Relaxed structures: AlIn2GaP3Sb

Biaxial strain was applied to AlIn2GaP3Sb in the (001) plane. Positive strain is tensile. Indices refer to the conventional cell of the ordered crystal (Pm). The atoms and the rest of the lattice relaxed, so that the only stress is the imposed one.

AlIn2GaP3Sb (Pm), -0.8% biaxial strain in the (001) plane, relaxed in HSE06 (our DFT code):
{"group": "Pm", "cell": {"a": 7.101, "b": 4.106, "c": 7.198, "beta": 109.25}, "sites": [["Al", "1a", 0.0085, 0, 0.5225], ["Ga", "1b", 0.0106, 0.5, 0.9845], ["In", "1a", 0.482, 0, 0.9914], ["In", "1b", 0.4984, 0.5, 0.4982], ["P", "1a", 0.3606, 0, 0.62], ["P", "1b", 0.3605, 0.5, 0.1201], ["P", "1b", 0.8899, 0.5, 0.6304], ["Sb", "1a", 0.8896, 0, 0.133]]}

AlIn2GaP3Sb (Pm), -0.8% biaxial strain in the (001) plane, relaxed in PBEsol (VASP):
{"group": "Pm", "cell": {"a": 7.074, "b": 4.094, "c": 7.175, "beta": 109.24}, "sites": [["Al", "1a", 0.0082, 0, 0.5237], ["Ga", "1b", 0.0104, 0.5, 0.984], ["In", "1a", 0.4823, 0, 0.9912], ["In", "1b", 0.4983, 0.5, 0.4975], ["P", "1a", 0.361, 0, 0.6198], ["P", "1b", 0.3599, 0.5, 0.1195], ["P", "1b", 0.8895, 0.5, 0.631], ["Sb", "1a", 0.8903, 0, 0.1333]]}

AlIn2GaP3Sb (Pm), -0.8% biaxial strain in the (001) plane, relaxed in r2SCAN (our DFT code):
{"group": "Pm", "cell": {"a": 7.105, "b": 4.107, "c": 7.199, "beta": 109.24}, "sites": [["Al", "1a", 0.0086, 0, 0.5229], ["Ga", "1b", 0.0106, 0.5, 0.9846], ["In", "1a", 0.482, 0, 0.9913], ["In", "1b", 0.4986, 0.5, 0.498], ["P", "1a", 0.3602, 0, 0.6197], ["P", "1b", 0.3595, 0.5, 0.1196], ["P", "1b", 0.8906, 0.5, 0.6311], ["Sb", "1a", 0.8898, 0, 0.1329]]}

AlIn2GaP3Sb (Pm), +0.8% biaxial strain in the (001) plane, relaxed in HSE06 (our DFT code):
{"group": "Pm", "cell": {"a": 7.157, "b": 4.172, "c": 7.216, "beta": 109.71}, "sites": [["Al", "1a", 0.4777, 0, 0.9909], ["Ga", "1b", 0.0145, 0.5, 0.9881], ["In", "1a", 0.0054, 0, 0.5178], ["In", "1b", 0.4984, 0.5, 0.5012], ["P", "1a", 0.381, 0, 0.6404], ["P", "1b", 0.3719, 0.5, 0.1101], ["P", "1b", 0.8803, 0.5, 0.6398], ["Sb", "1a", 0.8708, 0, 0.1116]]}

AlIn2GaP3Sb (Pm), +0.8% biaxial strain in the (001) plane, relaxed in PBEsol (VASP):
{"group": "Pm", "cell": {"a": 7.13, "b": 4.16, "c": 7.188, "beta": 109.71}, "sites": [["Al", "1a", 0.4766, 0, 0.9912], ["Ga", "1b", 0.0147, 0.5, 0.9882], ["In", "1a", 0.0056, 0, 0.5178], ["In", "1b", 0.4986, 0.5, 0.501], ["P", "1a", 0.3814, 0, 0.6401], ["P", "1b", 0.3714, 0.5, 0.1103], ["P", "1b", 0.8808, 0.5, 0.6402], ["Sb", "1a", 0.8709, 0, 0.1112]]}

AlIn2GaP3Sb (Pm), +0.8% biaxial strain in the (001) plane, relaxed in r2SCAN (our DFT code):
{"group": "Pm", "cell": {"a": 7.158, "b": 4.173, "c": 7.22, "beta": 109.7}, "sites": [["Al", "1a", 0.4775, 0, 0.9908], ["Ga", "1b", 0.0145, 0.5, 0.9882], ["In", "1a", 0.0054, 0, 0.5178], ["In", "1b", 0.4984, 0.5, 0.5009], ["P", "1a", 0.3812, 0, 0.6408], ["P", "1b", 0.3713, 0.5, 0.1094], ["P", "1b", 0.8807, 0.5, 0.6407], ["Sb", "1a", 0.871, 0, 0.1114]]}

AlIn2GaP3Sb (Pm), +1.6% biaxial strain in the (001) plane, relaxed in HSE06 (our DFT code):
{"group": "Pm", "cell": {"a": 7.138, "b": 4.205, "c": 7.273, "beta": 109.94}, "sites": [["Al", "1a", 0.4777, 0, 0.9906], ["Ga", "1b", 0.014, 0.5, 0.9876], ["In", "1a", 0.0039, 0, 0.5177], ["In", "1b", 0.4969, 0.5, 0.5011], ["P", "1a", 0.3815, 0, 0.6409], ["P", "1b", 0.3728, 0.5, 0.1101], ["P", "1b", 0.8807, 0.5, 0.6399], ["Sb", "1a", 0.8725, 0, 0.1122]]}

AlIn2GaP3Sb (Pm), +1.6% biaxial strain in the (001) plane, relaxed in PBEsol (VASP):
{"group": "Pm", "cell": {"a": 7.109, "b": 4.193, "c": 7.245, "beta": 109.94}, "sites": [["Al", "1a", 0.4766, 0, 0.9909], ["Ga", "1b", 0.0141, 0.5, 0.9876], ["In", "1a", 0.0041, 0, 0.5177], ["In", "1b", 0.4969, 0.5, 0.5007], ["P", "1a", 0.3821, 0, 0.6407], ["P", "1b", 0.3724, 0.5, 0.1103], ["P", "1b", 0.8811, 0.5, 0.6404], ["Sb", "1a", 0.8727, 0, 0.1118]]}

AlIn2GaP3Sb (Pm), +1.6% biaxial strain in the (001) plane, relaxed in r2SCAN (our DFT code):
{"group": "Pm", "cell": {"a": 7.139, "b": 4.206, "c": 7.277, "beta": 109.93}, "sites": [["Al", "1a", 0.4775, 0, 0.9904], ["Ga", "1b", 0.014, 0.5, 0.9876], ["In", "1a", 0.0039, 0, 0.5177], ["In", "1b", 0.4969, 0.5, 0.5008], ["P", "1a", 0.3817, 0, 0.6413], ["P", "1b", 0.3723, 0.5, 0.1094], ["P", "1b", 0.881, 0.5, 0.6409], ["Sb", "1a", 0.8727, 0, 0.1119]]}

AlIn2GaP3Sb (Pm), +1.6% biaxial strain in the (001) plane, other dimensions held, relaxed in HSE06 (our DFT code):
{"group": "Pm", "cell": {"a": 7.19, "b": 4.205, "c": 7.273, "beta": 109.77}, "sites": [["Al", "1a", 0.4778, 0, 0.9906], ["Ga", "1b", 0.0142, 0.5, 0.9878], ["In", "1a", 0.0049, 0, 0.5178], ["In", "1b", 0.4982, 0.5, 0.5017], ["P", "1a", 0.3809, 0, 0.6406], ["P", "1b", 0.3719, 0.5, 0.11], ["P", "1b", 0.8806, 0.5, 0.6399], ["Sb", "1a", 0.8715, 0, 0.1118]]}

AlIn2GaP3Sb (Pm), +1.6% biaxial strain in the (001) plane, other dimensions held, relaxed in PBEsol (VASP):
{"group": "Pm", "cell": {"a": 7.165, "b": 4.193, "c": 7.245, "beta": 109.76}, "sites": [["Al", "1a", 0.4768, 0, 0.9909], ["Ga", "1b", 0.0143, 0.5, 0.9879], ["In", "1a", 0.0052, 0, 0.5178], ["In", "1b", 0.4984, 0.5, 0.5013], ["P", "1a", 0.3813, 0, 0.6403], ["P", "1b", 0.3714, 0.5, 0.1101], ["P", "1b", 0.8811, 0.5, 0.6403], ["Sb", "1a", 0.8715, 0, 0.1115]]}

AlIn2GaP3Sb (Pm), +1.6% biaxial strain in the (001) plane, other dimensions held, relaxed in r2SCAN (our DFT code):
{"group": "Pm", "cell": {"a": 7.191, "b": 4.206, "c": 7.277, "beta": 109.76}, "sites": [["Al", "1a", 0.4776, 0, 0.9905], ["Ga", "1b", 0.0142, 0.5, 0.9878], ["In", "1a", 0.0049, 0, 0.5178], ["In", "1b", 0.4981, 0.5, 0.5014], ["P", "1a", 0.3811, 0, 0.641], ["P", "1b", 0.3713, 0.5, 0.1092], ["P", "1b", 0.881, 0.5, 0.6408], ["Sb", "1a", 0.8717, 0, 0.1116]]}
